Relaxed structures: CaAgCu4

In CaAgCu4, a fraction x of the Cu atoms was replaced by Ni. Every composition used one cell of 12 atoms with 8 of these sites, and the atoms and the lattice relaxed.

CaAgCu4 (I-4m2), relaxed in r2SCAN (our DFT code):
{"group": "I-4m2", "cell": {"a": 5.018, "c": 7.134}, "sites": [["Ag", "2d", 0, 0.5, 0.75], ["Ca", "2a", 0, 0, 0], ["Cu", "8i", 0, 0.2478, 0.3756]]}

CaAgCu4 (I-4m2), relaxed in PBEsol (our DFT code):
{"group": "I-4m2", "cell": {"a": 4.979, "c": 7.081}, "sites": [["Ag", "2d", 0, 0.5, 0.75], ["Ca", "2a", 0, 0, 0], ["Cu", "8i", 0, 0.248, 0.3756]]}

CaAgCu4 (I-4m2), relaxed in LDA (VASP):
{"group": "I-4m2", "cell": {"a": 4.915, "c": 6.996}, "sites": [["Ag", "2d", 0, 0.5, 0.75], ["Ca", "2a", 0, 0, 0], ["Cu", "8i", 0, 0.248, 0.3756]]}

CaAgCu4 (I-4m2), relaxed in TM (VASP):
{"group": "I-4m2", "cell": {"a": 4.979, "c": 7.1}, "sites": [["Ag", "2d", 0, 0.5, 0.75], ["Ca", "2a", 0, 0, 0], ["Cu", "8i", 0, 0.2463, 0.375]]}

CaAgCu4 (I-4m2), relaxed in HSE06 (our DFT code):
{"group": "I-4m2", "cell": {"a": 5.112, "c": 7.225}, "sites": [["Ag", "2d", 0, 0.5, 0.75], ["Ca", "2a", 0, 0, 0], ["Cu", "8i", 0, 0.2479, 0.3757]]}

CaAgCu4 (I-4m2), relaxed in vdW-DF2 (SIESTA):
{"group": "I-4m2", "cell": {"a": 5.214, "c": 7.387}, "sites": [["Ag", "2d", 0, 0.5, 0.75], ["Ca", "2a", 0, 0, 0], ["Cu", "8i", 0, 0.2486, 0.3754]]}

CaAgCu3Ni (Cm), relaxed in r2SCAN (our DFT code):
{"group": "Cm", "cell": {"a": 8.612, "b": 4.975, "c": 4.996, "beta": 125.14}, "sites": [["Ag", "2a", 0.2502, 0.5, 0.2508], ["Ca", "2a", 0.0012, 0, 0.0036], ["Cu", "2a", 0.3757, 0, 0.6236], ["Cu", "4b", 0.1239, 0.2516, 0.6232], ["Ni", "2a", 0.3752, 0, 0.1256]]}

CaAgCu3Ni (Cm), relaxed in PBEsol (our DFT code):
{"group": "Cm", "cell": {"a": 8.554, "b": 4.941, "c": 4.959, "beta": 125.16}, "sites": [["Ag", "2a", 0.25, 0.5, 0.2502], ["Ca", "2a", 0.0011, 0, 0.0033], ["Cu", "2a", 0.3757, 0, 0.6238], ["Cu", "4b", 0.124, 0.2515, 0.6235], ["Ni", "2a", 0.3753, 0, 0.1258]]}

CaAgCu2Ni2 (Imm2), relaxed in r2SCAN (our DFT code):
{"group": "Imm2", "cell": {"a": 4.93, "b": 4.965, "c": 7.014}, "sites": [["Ag", "2b", 0, 0.5, 0.7513], ["Ca", "2a", 0, 0, 0.998], ["Cu", "4d", 0, 0.248, 0.3757], ["Ni", "4c", 0.25, 0, 0.6246]]}

CaAgCu2Ni2 (Imm2), relaxed in PBEsol (our DFT code):
{"group": "Imm2", "cell": {"a": 4.9, "b": 4.929, "c": 6.965}, "sites": [["Ag", "2b", 0, 0.5, 0.7513], ["Ca", "2a", 0, 0, 0.9982], ["Cu", "4d", 0, 0.2482, 0.3757], ["Ni", "4c", 0.25, 0, 0.6246]]}

CaAgCu2Ni2 (Imm2), relaxed in LDA (VASP):
{"group": "Imm2", "cell": {"a": 4.843, "b": 4.866, "c": 6.876}, "sites": [["Ag", "2b", 0, 0.5, 0.7512], ["Ca", "2a", 0, 0, 0.998], ["Cu", "4d", 0, 0.2483, 0.3757], ["Ni", "4c", 0.25, 0.5, 0.1247]]}

CaAgCu2Ni2 (Imm2), relaxed in TM (VASP):
{"group": "Imm2", "cell": {"a": 4.911, "b": 4.94, "c": 6.973}, "sites": [["Ag", "2b", 0, 0.5, 0.7507], ["Ca", "2a", 0, 0, 0.998], ["Cu", "4d", 0, 0.2482, 0.3762], ["Ni", "4c", 0.25, 0, 0.6245]]}

CaAgCu2Ni2 (Imm2), relaxed in HSE06 (our DFT code):
{"group": "Imm2", "cell": {"a": 4.999, "b": 5.007, "c": 7.069}, "sites": [["Ag", "2b", 0, 0.5, 0.7495], ["Ca", "2a", 0, 0, 0.0031], ["Cu", "4c", 0.2482, 0, 0.6239], ["Ni", "4d", 0, 0.2499, 0.3748]]}

CaAgCu2Ni2 (Imm2), relaxed in vdW-DF2 (SIESTA):
{"group": "Imm2", "cell": {"a": 5.103, "b": 5.151, "c": 7.289}, "sites": [["Ag", "2b", 0, 0.5, 0.7502], ["Ca", "2a", 0, 0, 0.9979], ["Cu", "4d", 0, 0.2481, 0.3759], ["Ni", "4c", 0.2497, 0.5, 0.1251]]}

Ca2Ag2CuNi7 (Pm), relaxed in PBEsol (our DFT code):
{"group": "Pm", "cell": {"a": 4.886, "b": 4.866, "c": 6.893, "beta": 90.23}, "sites": [["Ag", "1a", 0.5014, 0, 0.2506], ["Ag", "1b", 0.9999, 0.5, 0.7487], ["Ca", "1a", 0.0014, 0, 0.0001], ["Ca", "1b", 0.4971, 0.5, 0.5006], ["Cu", "1b", 0.2517, 0.5, 0.1241], ["Ni", "1a", 0.2489, 0, 0.6249], ["Ni", "1a", 0.751, 0, 0.6246], ["Ni", "1b", 0.7496, 0.5, 0.1249], ["Ni", "2c", 0.5054, 0.2504, 0.873], ["Ni", "2c", 0.9941, 0.2496, 0.3777]]}

CaAgNi4 (I-4m2), relaxed in r2SCAN (our DFT code):
{"group": "I-4m2", "cell": {"a": 4.888, "c": 6.915}, "sites": [["Ag", "2d", 0, 0.5, 0.75], ["Ca", "2a", 0, 0, 0], ["Ni", "8i", 0, 0.2491, 0.3754]]}

CaAgNi4 (started in I-4m2), relaxed in PBEsol (our DFT code):
{"group": "F-43m", "cell": {"a": 6.872}, "sites": [["Ag", "4c", 0.25, 0.25, 0.25], ["Ca", "4a", 0, 0, 0], ["Ni", "16e", 0.1247, 0.1247, 0.6247]]}
